Sc5Ga3N8 (Pmmm)

Sc5Ga3N8 was built from Sc5In3N8 (Pmmm; itself made from ScN by substitution) by replacing In by Ga.

How was it computed?
We optimised the atoms and lattice with plane-wave HSE06 in our DFT code, keeping the symmetry. For comparison we relaxed it with r2SCAN (our DFT code) and the machine-learned potential PET-OMAD-S.

Computing times, on virtual CPUs of a shared AMD EPYC server
Method | k-points | One run
HSE06 (our DFT code) | 8×4×3 | 65 s on 2 CPUs
r2SCAN (our DFT code) | 8×4×3 | 31 s on 1 CPU
mBJ (VASP) | 8×4×3 | not given
OFR2 (VASP) | 8×4×3 | not given
r2SCAN0 (our DFT code) | 5×3×2 | 70 s on 2 CPUs
G0W0@HSE06 (VASP) | 4×2×1 | not given
evGW@r2SCAN (VASP) | 4×2×1 | not given
PET-OMAD-S | n/a | under 1 s on 1 CPU
One run is the wall time to compute the 16-atom cell from scratch, at fixed geometry with those k-points, plus any analysis of its bands, orbitals and charges, which differs between methods. Semilocal runs correct the energies, forces and stresses of r2SCAN0 (our DFT code) for a coarse k-mesh, and a single run's time leaves them out.

What does the calculation predict?
Band gap (eV): HSE06 gives 1.80, r2SCAN gives 1.09
Formation energy (eV/atom): HSE06 gives −1.281, r2SCAN gives −1.375, PET-OMAD-S gives −1.320
Volume per atom (Å³): HSE06 gives 10.67, r2SCAN gives 10.74, PET-OMAD-S gives 10.60
Bulk modulus (GPa): PET-OMAD-S gives 203

In HSE06 the gap is direct. evGW@r2SCAN tends to overestimate gaps. The self-consistent evGW@r2SCAN in the program VASP gives a band gap of 1.88 eV. r2SCAN0 typically makes a semiconductor's gap 0.7 eV too wide. The hybrid r2SCAN0 in our DFT code disagrees on the band gap, giving 2.78 eV. All-electron LDA (VWN) in the program FLEUR disagrees on the band gap, giving 0.57 eV.

What is known of its stability?
At 0 K, PBEsol in our DFT code finds it unstable, with imaginary vibration at the zone centre (down to 71i cm⁻¹).

Where are the atoms?
The crystal is orthorhombic, Pmmm (No. 47), with a = 3.110 Å, b = 6.196 Å, c = 8.855 Å. Its sites are N 2m (0, 0.245, 0), 2s (1/2, 0, 0.250), 2n (0, 0.261, 1/2), 2t (1/2, 1/2, 0.240); Sc 4u (0, 0.252, 0.244), 1d (1/2, 0, 1/2); Ga 1b (1/2, 0, 0), 1h (1/2, 1/2, 1/2), 1f (1/2, 1/2, 0).